Crystal record: HfTi2SiO8 (Pmmn)

This crystal was built from Sn3SiO8 (Imm2; itself made from SnO2 by substitution) by replacing 33.3% of the Sn by Hf in an ordered pattern, then rearranging the Si and Sn atoms into a pattern of space group Pmmn, then replacing Sn by Ti.

We optimised the atoms and lattice with plane-wave r2SCAN in VASP, keeping the symmetry. We then ran the hybrid HSE06 (VASP) on the result. For comparison we relaxed it with PBEsol (GPAW).

Computing times, on virtual CPUs of a shared Intel Xeon server
Method | k-points | One run
r2SCAN (VASP) | 3×3×3 | not given
PBEsol (GPAW) | 3×3×3 | 3.8 min on 8 CPUs
TPSS (VASP) | 3×3×3 | not given
HSE06 (VASP) | 2×2×2 | not given
One run is the wall time to compute the 24-atom cell from scratch, at fixed geometry with those k-points, plus any analysis of its bands, orbitals and charges, which differs between methods.

A machine-learned potential finds that this structure, once disturbed, distorts and gains at least 8 meV per atom. Optical values are for the mean permittivity over polarisations, from direct transitions, broadened by 0.1 eV or more, and lack excitons, local fields and phonons. They have a k-mesh of their own (6×6×6), which can leave them a few per cent off. For HSE06 they come from the transitions of r2SCAN, all moved by the difference between the direct gaps, which can jump by a few tenths of an eV where that gap changes its k-point or its bands. The onset of absorption is not the band gap. In tests on known crystals, it was typically 23% too low in PBEsol and 8% too low in r2SCAN, but 9% too high with the hybrid HSE06. In tests on transparent crystals, the index at 589 nm was typically 11% too high in PBEsol and 6% too high in r2SCAN, and 3 or 4% off with the hybrid HSE06.

Property | Method and value
Band gap (eV) | r2SCAN gives 2.13, HSE06 gives 3.33, PBEsol gives 1.72
Formation energy (eV/atom) | r2SCAN gives −3.301, PBEsol gives −3.028
Volume per atom (Å³) | r2SCAN gives 10.24, PBEsol gives 10.29
Onset of strong absorption (10 per μm), in eV | r2SCAN gives 3.19, HSE06 gives 4.31, PBEsol gives 2.83
Reflectance at 589 nm (%) | r2SCAN gives 18.8, HSE06 gives 15.2, PBEsol gives 21.1

In r2SCAN the gap is direct; the valence edge is mainly O p; the conduction edge is mainly Ti d.

{"space_group": "Pmmn (No. 59, origin choice 1)", "abc_angstrom": [6.409, 6.463, 5.933], "angles": [90, 90, 90], "sites": [["O", "4f", 0.1991, 0, 0.4841], ["O", "4f", 0.2143, 0, 0.01], ["O", "4e", 0, 0.3167, 0.7693], ["O", "4e", 0, 0.3152, 0.2281], ["Ti", "2a", 0, 0, 0.2391], ["Hf", "2a", 0, 0, 0.7511], ["Si", "2b", 0.5, 0, 0.0056], ["Ti", "2b", 0, 0.5, 0.4973]]}